Relaxed structures: In3Al3P4As2

In In3Al3P4As2, every P atom was replaced by N or Sb. Each began in the structure of In3Al3P4As2, and the atoms and the lattice relaxed within its symmetry.

In3Al3P4As2 (P3m1), relaxed in r2SCAN (VASP):
{"group": "P3m1", "cell": {"a": 4.064, "c": 19.983}, "sites": [["Al", "1a", 0, 0, 0.3317], ["Al", "1a", 0, 0, 0.8316], ["Al", "1c", "2/3", "1/3", 0.6686], ["As", "1a", 0, 0, 0.4538], ["As", "1c", "2/3", "1/3", 0.7917], ["In", "1b", "1/3", "2/3", 0.5058], ["In", "1b", "1/3", "2/3", 0.9953], ["In", "1c", "2/3", "1/3", 0.1686], ["P", "1a", 0, 0, 0.9494], ["P", "1b", "1/3", "2/3", 0.1226], ["P", "1b", "1/3", "2/3", 0.6338], ["P", "1c", "2/3", "1/3", 0.297]]}

In3Al3N4As2 (P3m1), unstable to distortion according to a learned potential, relaxed in r2SCAN (VASP):
{"group": "P3m1", "cell": {"a": 3.314, "c": 20.97}, "sites": [["Al", "1a", 0, 0, 0.2824], ["Al", "1a", 0, 0, 0.876], ["Al", "1c", "2/3", "1/3", 0.6828], ["As", "1a", 0, 0, 0.4005], ["As", "1c", "2/3", "1/3", 0.8093], ["In", "1b", "1/3", "2/3", 0.007], ["In", "1b", "1/3", "2/3", 0.547], ["In", "1c", "2/3", "1/3", 0.151], ["N", "1a", 0, 0, 0.9631], ["N", "1b", "1/3", "2/3", 0.1075], ["N", "1b", "1/3", "2/3", 0.6693], ["N", "1c", "2/3", "1/3", 0.2542]]}

In3Al3N4As2 (P3m1), unstable to distortion according to a learned potential, relaxed in PBEsol (VASP):
{"group": "P3m1", "cell": {"a": 3.299, "c": 20.89}, "sites": [["Al", "1a", 0, 0, 0.284], ["Al", "1a", 0, 0, 0.8765], ["Al", "1c", "2/3", "1/3", 0.6788], ["As", "1a", 0, 0, 0.4037], ["As", "1c", "2/3", "1/3", 0.807], ["In", "1b", "1/3", "2/3", 0.0084], ["In", "1b", "1/3", "2/3", 0.5431], ["In", "1c", "2/3", "1/3", 0.1526], ["N", "1a", 0, 0, 0.9641], ["N", "1b", "1/3", "2/3", 0.109], ["N", "1b", "1/3", "2/3", 0.6666], ["N", "1c", "2/3", "1/3", 0.2563]]}

In3Al3Sb4As2 (P3m1), relaxed in r2SCAN (VASP):
{"group": "P3m1", "cell": {"a": 4.392, "c": 21.544}, "sites": [["Al", "1a", 0, 0, 0.3459], ["Al", "1a", 0, 0, 0.8179], ["Al", "1c", "2/3", "1/3", 0.6721], ["As", "1a", 0, 0, 0.4598], ["As", "1c", "2/3", "1/3", 0.7868], ["In", "1b", "1/3", "2/3", 0.4996], ["In", "1b", "1/3", "2/3", 0.9926], ["In", "1c", "2/3", "1/3", 0.1742], ["Sb", "1a", 0, 0, 0.9417], ["Sb", "1b", "1/3", "2/3", 0.123], ["Sb", "1b", "1/3", "2/3", 0.6312], ["Sb", "1c", "2/3", "1/3", 0.3052]]}

In3Al3Sb4As2 (P3m1), relaxed in PBEsol (VASP):
{"group": "P3m1", "cell": {"a": 4.379, "c": 21.453}, "sites": [["Al", "1a", 0, 0, 0.3456], ["Al", "1a", 0, 0, 0.8178], ["Al", "1c", "2/3", "1/3", 0.672], ["As", "1a", 0, 0, 0.4601], ["As", "1c", "2/3", "1/3", 0.7873], ["In", "1b", "1/3", "2/3", 0.4996], ["In", "1b", "1/3", "2/3", 0.9927], ["In", "1c", "2/3", "1/3", 0.1741], ["Sb", "1a", 0, 0, 0.9419], ["Sb", "1b", "1/3", "2/3", 0.123], ["Sb", "1b", "1/3", "2/3", 0.6311], ["Sb", "1c", "2/3", "1/3", 0.3049]]}
